Relaxed structures: Ti3Co3Ge2Si

The amount of Ru in Ti3Co3Ge2Si was varied, by putting it in place of one Co atom in cells of 27 and 18 atoms. In each cell the atoms and the lattice relaxed.

Ru substituting for Co in Ti3Co3Ge2Si (P-62m), 11.1% Ru, spin-polarized, relaxed in PBEsol (VASP):
27
Lattice="6.1526 0.0235 3.6035 -3.0559 5.3401 3.6035 -3.0917 -5.355 3.595" pbc="T T T"
Si -0.13 -0.225 1.837
Ti 2.566 0.004 1.785
Ti -1.279 2.225 1.785
Ti -1.388 -2.405 1.851
Co 0.744 1.288 3.34
Co 4.657 -0.022 3.562
Co -2.348 4.022 3.562
Ge 0.099 -3.519 3.653
Ge -3.097 -1.674 3.653
Co 0.759 -1.241 3.677
Co -1.454 0.037 3.677
Ru -2.352 -4.073 3.802
Ti -1.227 -2.125 5.39
Ti 2.636 0.007 5.352
Si 0.072 0.125 5.36
Ti -1.312 2.286 5.352
Ti 1.788 3.097 5.387
Ti 1.839 -3.08 5.484
Ti -3.587 0.053 5.484
Ge -0.013 -3.558 7.173
Ge -3.075 -1.791 7.173
Co 0.717 -1.265 7.173
Co -1.454 -0.011 7.173
Co 0.738 1.279 7.17
Ge 3.06 1.777 7.191
Ge 0.009 3.538 7.191
Si 0.001 0.002 8.982

Ru substituting for Co in Ti3Co3Ge2Si (P-62m), 16.7% Ru, spin-polarized, relaxed in PBEsol (VASP):
{"group": "Amm2", "cell": {"a": 7.255, "b": 10.607, "c": 6.203}, "sites": [["Co", "2b", 0.5, 0, 0.2354], ["Co", "4d", 0, 0.1176, 0.8759], ["Co", "4e", 0.5, 0.1214, 0.8841], ["Ge", "4d", 0, 0.1753, 0.5061], ["Ge", "4e", 0.5, 0.1635, 0.5055], ["Ru", "2a", 0, 0, 0.2382], ["Si", "4c", 0.2548, 0, 0.9876], ["Ti", "4c", 0.2403, 0, 0.5749], ["Ti", "8f", 0.255, 0.2084, 0.2145]]}
